Relaxed structures: ScGaGeSiO7

One point defect at a time was put into ScGaGeSiO7: O vacancy (site 5 of 7); Ga interstitial. The perfect cell has 33 atoms. Its lattice was held, and the atoms relaxed.

A neutral O vacancy (site 5 of 7) in ScGaGeSiO7 (P1), 33-atom cell, relaxed in r2SCAN:
32
Lattice="3.5965 3.4968 -5.0173 -5.4523 5.1411 -0.0151 5.3645 1.641 5.0206" pbc="T T T"
Sc 3.566 5.558 -3.449
O 0.01 7.22 -3
O 2.941 3.658 -2.94
O 4.973 4.731 -1.977
O -2.268 6.445 -2.033
O 0.068 4.64 -1.941
O 2.464 6.415 -1.898
Ga -1.168 8.04 -1.613
Ga 3.402 8.157 -1.531
Ga -0.685 3.017 -1.422
Ge -3.812 6.027 -1.294
Ge 5.832 6.036 -1.202
Ge 1.192 5.627 -0.876
O 4.796 7.278 -0.531
O 0.585 2.036 -0.43
O 0.073 6.956 -0.354
O 3.415 3.272 0.146
O -3.101 5.463 0.213
O -1.482 3.3 0.336
O 6.503 5.454 0.301
O 2.729 8.45 0.258
Si 2.397 4.355 0.865
Si -2.381 4.4 1.158
Si 7.314 4.359 1.17
Sc -0.684 7.222 1.504
Sc 4.216 7.212 1.495
O 3.282 5.46 1.644
O 1.242 3.682 1.802
O 6.159 3.581 2.044
O -1.383 5.329 2.083
O 3.671 3.154 2.987
O 0.621 6.355 3.014

A neutral O vacancy (site 5 of 7) in ScGaGeSiO7 (P1), 33-atom cell, relaxed in PBEsol:
32
Lattice="3.6109 3.4946 -5.0145 -5.462 5.1471 0.0001 5.3691 1.6525 5.0144" pbc="T T T"
Sc 3.566 5.567 -3.456
O 0.011 7.221 -2.991
O 2.951 3.673 -2.943
O 4.971 4.732 -2.002
O -2.272 6.465 -2.037
O 0.082 4.66 -1.938
O 2.474 6.425 -1.906
Ga -1.165 8.055 -1.599
Ga 3.418 8.16 -1.524
Ga -0.708 3.036 -1.445
Ge -3.835 6.052 -1.294
Ge 5.836 6.037 -1.215
Ge 1.206 5.641 -0.856
O 4.806 7.279 -0.507
O 0.571 2.058 -0.427
O 0.074 6.977 -0.337
O 3.436 3.282 0.161
O -3.107 5.492 0.222
O -1.488 3.301 0.334
O 6.51 5.434 0.29
O 2.749 8.435 0.277
Si 2.425 4.359 0.909
Si -2.388 4.409 1.161
Si 7.339 4.352 1.17
Sc -0.689 7.226 1.515
Sc 4.227 7.234 1.509
O 3.319 5.459 1.714
O 1.246 3.681 1.832
O 6.168 3.577 2.051
O -1.384 5.346 2.088
O 3.677 3.147 2.97
O 0.615 6.366 3.008
